Relaxed structures: GaGeSb

In GaGeSb, every Ga atom was replaced by Al or In. Each began in the structure of GaGeSb, and the atoms and the lattice relaxed within its symmetry.

GaGeSb (R-3m), relaxed in PBEsol (our DFT code):
{"group": "R-3m", "cell": {"a": 4.207, "c": 31.337}, "sites": [["Ga", "6c", 0, 0, 0.0389], ["Ge", "6c", 0, 0, 0.1784], ["Sb", "6c", 0, 0, 0.2631]]}

GaGeSb (R-3m), relaxed in SG4 (VASP):
{"group": "R-3m", "cell": {"a": 4.197, "c": 31.286}, "sites": [["Ga", "6c", 0, 0, 0.0389], ["Ge", "6c", 0, 0, 0.1783], ["Sb", "6c", 0, 0, 0.263]]}

GaGeSb (R-3m), relaxed in HSE03 (our DFT code):
{"group": "R-3m", "cell": {"a": 4.237, "c": 31.476}, "sites": [["Ga", "6c", 0, 0, 0.0393], ["Ge", "6c", 0, 0, 0.1784], ["Sb", "6c", 0, 0, 0.2628]]}

GaGeSb (R-3m), relaxed in HSE06 (our DFT code):
{"group": "R-3m", "cell": {"a": 4.23, "c": 31.424}, "sites": [["Ga", "6c", 0, 0, 0.0393], ["Ge", "6c", 0, 0, 0.1784], ["Sb", "6c", 0, 0, 0.2628]]}

GaGeSb (R-3m), relaxed in LDA (SIESTA):
{"group": "R-3m", "cell": {"a": 4.2, "c": 31.222}, "sites": [["Ga", "6c", 0, 0, 0.0389], ["Ge", "6c", 0, 0, 0.1785], ["Sb", "6c", 0, 0, 0.2635]]}

AlGeSb (R-3m), relaxed in PBEsol (our DFT code):
{"group": "R-3m", "cell": {"a": 4.233, "c": 31.83}, "sites": [["Al", "6c", 0, 0, 0.0404], ["Ge", "6c", 0, 0, 0.1781], ["Sb", "6c", 0, 0, 0.2615]]}

AlGeSb (R-3m), relaxed in SG4 (VASP):
{"group": "R-3m", "cell": {"a": 4.222, "c": 31.786}, "sites": [["Al", "6c", 0, 0, 0.0404], ["Ge", "6c", 0, 0, 0.178], ["Sb", "6c", 0, 0, 0.2613]]}

AlGeSb (R-3m), relaxed in HSE06 (our DFT code):
{"group": "R-3m", "cell": {"a": 4.246, "c": 31.839}, "sites": [["Al", "6c", 0, 0, 0.0406], ["Ge", "6c", 0, 0, 0.1781], ["Sb", "6c", 0, 0, 0.2614]]}

InGeSb (R-3m), relaxed in PBEsol (our DFT code):
{"group": "R-3m", "cell": {"a": 4.388, "c": 33.086}, "sites": [["Ge", "6c", 0, 0, 0.1762], ["In", "6c", 0, 0, 0.0419], ["Sb", "6c", 0, 0, 0.2563]]}

InGeSb (R-3m), relaxed in SG4 (VASP):
{"group": "R-3m", "cell": {"a": 4.373, "c": 33.073}, "sites": [["Ge", "6c", 0, 0, 0.1759], ["In", "6c", 0, 0, 0.0419], ["Sb", "6c", 0, 0, 0.256]]}

InGeSb (R-3m), relaxed in HSE03 (our DFT code):
{"group": "R-3m", "cell": {"a": 4.416, "c": 33.306}, "sites": [["Ge", "6c", 0, 0, 0.1771], ["In", "6c", 0, 0, 0.0421], ["Sb", "6c", 0, 0, 0.2568]]}

InGeSb (R-3m), relaxed in HSE06 (our DFT code):
{"group": "R-3m", "cell": {"a": 4.408, "c": 33.251}, "sites": [["Ge", "6c", 0, 0, 0.1772], ["In", "6c", 0, 0, 0.0421], ["Sb", "6c", 0, 0, 0.2569]]}

InGeSb (R-3m), relaxed in LDA (SIESTA):
{"group": "R-3m", "cell": {"a": 4.375, "c": 32.917}, "sites": [["Ge", "6c", 0, 0, 0.1763], ["In", "6c", 0, 0, 0.0417], ["Sb", "6c", 0, 0, 0.2569]]}

AlGeSb (R-3m), held on the lattice of GaGeSb, relaxed in r2SCAN (our DFT code):
{"group": "R-3m", "cell": {"a": 4.222, "c": 31.399}, "sites": [["Al", "6c", 0, 0, 0.0406], ["Ge", "6c", 0, 0, 0.178], ["Sb", "6c", 0, 0, 0.2618]]}

AlGeSb (R-3m), held on the lattice of GaGeSb, relaxed in PBEsol (our DFT code):
{"group": "R-3m", "cell": {"a": 4.207, "c": 31.335}, "sites": [["Al", "6c", 0, 0, 0.0405], ["Ge", "6c", 0, 0, 0.1779], ["Sb", "6c", 0, 0, 0.2617]]}

AlGeSb (R-3m), held on the lattice of GaGeSb, relaxed in SG4 (VASP):
{"group": "R-3m", "cell": {"a": 4.197, "c": 31.285}, "sites": [["Al", "6c", 0, 0, 0.0404], ["Ge", "6c", 0, 0, 0.1777], ["Sb", "6c", 0, 0, 0.2615]]}

AlGeSb (R-3m), held on the lattice of GaGeSb, relaxed in HSE06 (our DFT code):
{"group": "R-3m", "cell": {"a": 4.23, "c": 31.421}, "sites": [["Al", "6c", 0, 0, 0.0406], ["Ge", "6c", 0, 0, 0.178], ["Sb", "6c", 0, 0, 0.2617]]}
